Crystal record: V4Mn (R-3m)

This crystal was modelled from V4W (R-3m) by replacing W by Mn.

Method
VASP relaxed the cell in r2SCAN, with PBE PAW potentials (V_sv, Mn_pv), a 500 eV cutoff, Gaussian smearing of 0.1 eV. That geometry also served for RPA@r2SCAN (VASP). A copy was also relaxed with PBEsol (GPAW).

Computing times, on virtual CPUs of a shared AMD EPYC server
Method | k-points | One run
r2SCAN (VASP) | 11×11×11 | not given
r2SCAN (GPAW) | 11×11×11 | 5.6 min on 8 CPUs
PBEsol (GPAW) | 11×11×11 | 2.5 min on 6 CPUs
RPA@r2SCAN (VASP) | n/a | not given
One run is the wall time to compute the 5-atom cell from scratch, at fixed geometry with those k-points, plus any analysis of its bands, orbitals and charges, which differs between methods. The RPA's time for a cell covers about twenty starts of its program, on the primitive cell and several k-meshes, which count as one run.

The properties listed below are for a state with no moment on Mn. The formation energy's elemental references include antiferromagnetic fcc Mn. The RPA's numerical error is about 5 meV per atom in a crystal with a clear gap and 15 in one without, or at times three times that, so it doesn't resolve smaller differences. Its formation energies count from magnetic elements whose own energies can be 0.1 to 0.2 eV per atom off. The density of states is a broadened average over interpolated bands, and can be 20% or more from the value at the Fermi level itself.

Structure
data_V4Mn
_symmetry_space_group_name_H-M 'R-3m'
_symmetry_Int_Tables_number 166
_cell_length_a 4.092
_cell_length_b 4.092
_cell_length_c 12.981
_cell_angle_alpha 90
_cell_angle_beta 90
_cell_angle_gamma 120
loop_
_atom_site_label
_atom_site_fract_x
_atom_site_fract_y
_atom_site_fract_z
V1 0 0 0.1948
V2 0 0 0.3962
Mn1 0 0 0

Properties
Property | Method and value
Formation energy (eV/atom) | r2SCAN gives −0.074, PBEsol gives −0.155, RPA@r2SCAN gives −0.133
Volume per atom (Å³) | r2SCAN gives 12.55, PBEsol gives 12.35
Density of states at E_F (states/eV per atom) | r2SCAN gives 1.02, PBEsol gives 1.08

It has no band gap in r2SCAN, and the states at the Fermi level are mainly V d.

Stability
At 0 K, the machine-learned potential MACE-MPA-0 finds no imaginary vibration in a supercell of 40 atoms.